SrCaHfAlO6 (F-43m)

SrCaHfAlO6 was modelled from SrCaZrFeO6 (F-43m) by replacing Zr by Hf, then replacing Fe by Al.

How was it computed?
The geometry is from PBE (VASP, 520 eV cutoff) under symmetry constraints. Values from the machine-learned potential PET-OMat-S follow a separate relaxation.

Computing times, on virtual CPUs of a shared server
Method | k-points | One run
PBE (VASP) | 7×7×7 | 84 s on 1 CPU
r2SCAN (VASP) | 7×7×7 | 4.4 min on 1 CPU
PET-OMat-S | n/a | under 1 s on 1 CPU
One run is the wall time to compute the 10-atom cell from scratch, at fixed geometry with those k-points, plus any analysis of its bands, orbitals and charges, which differs between methods.

A machine-learned potential finds that this structure, once disturbed, distorts and gains at least 12 meV per atom. The density of states is a broadened average over interpolated bands, and can be 20% or more from the value at the Fermi level itself.

Where are the atoms?
The crystal is cubic (F-43m). Its primitive cell in extended XYZ format, in Å:
10
Lattice="0 3.9541 3.9541 3.9541 0 3.9541 3.9541 3.9541 0" pbc="T T T"
O 1.898 3.954 3.954
O 6.01 3.954 3.954
O 3.954 1.898 3.954
O 3.954 6.01 3.954
O 3.954 3.954 1.898
O 3.954 3.954 6.01
Ca 1.977 1.977 1.977
Al 0 0 0
Sr 5.931 5.931 5.931
Hf 3.954 3.954 3.954

What is known of its stability?
At 0 K, PET-OMat-S finds it unstable, with imaginary vibration at the zone centre (down to 126i cm⁻¹).

What does the calculation predict?
Method | Formation energy (eV/atom) | Volume per atom (Å³) | Density of states at E_F (states/eV per atom)
PBE | −2.973 | 12.36 | 0.45
PET-OMat-S | n/a | 12.38 | n/a

It has no band gap in PBE, and the states at the Fermi level are mainly O p.